Relaxed structures: MgTm

Films of MgTm with (110) faces were cut to different thicknesses. Each has the bulk's composition, and bare surfaces. The in-plane lattice was held at the bulk's, and all atoms relaxed.

MgTm (Pm-3m), spin-polarized, relaxed in PBEsol (our DFT code):
{"group": "Pm-3m", "cell": {"a": 3.806}, "sites": [["Mg", "1b", 0.5, 0.5, 0.5], ["Tm", "1a", 0, 0, 0]]}

MgTm (Pm-3m), spin-polarized, relaxed in r2SCAN (VASP):
{"group": "Pm-3m", "cell": {"a": 3.819}, "sites": [["Mg", "1b", 0.5, 0.5, 0.5], ["Tm", "1a", 0, 0, 0]]}

MgTm (Pm-3m), spin-polarized, relaxed in r2SCAN-L (VASP):
{"group": "Pm-3m", "cell": {"a": 3.827}, "sites": [["Mg", "1b", 0.5, 0.5, 0.5], ["Tm", "1a", 0, 0, 0]]}

The (110) surface of MgTm (Pm-3m), 5.4 Å film, spin-polarized, relaxed in PBEsol (our DFT code):
4
Lattice="3.8055 0 0 0 5.3818 0 0 0 15.6909" pbc="T T F"
Mg 1.903 0 6.341
Tm 0 2.691 6.737
Tm 0 0 8.954
Mg 1.903 2.691 9.35

The (110) surface of MgTm (Pm-3m), 5.4 Å film, spin-polarized, relaxed in r2SCAN (our DFT code):
4
Lattice="3.8287 0 0 0 5.4146 0 0 0 15.6909" pbc="T T F"
Mg 1.914 0 6.354
Tm 0 2.707 6.733
Tm 0 0 8.957
Mg 1.914 2.707 9.337
